Relaxed structures: Na3As

In Na3As, every As atom was replaced by N, P or Sb. Each began in the structure of Na3As, and the atoms and the lattice relaxed within its symmetry.

Na3Sb (P63/mmc), held on the lattice of Na3As, relaxed in PBEsol (VASP):
{"group": "P6_3/mmc", "cell": {"a": 5.045, "c": 8.987}, "sites": [["Na", "2b", 0, 0, 0.25], ["Na", "4f", "1/3", "2/3", 0.584], ["Sb", "2c", "1/3", "2/3", 0.25]]}
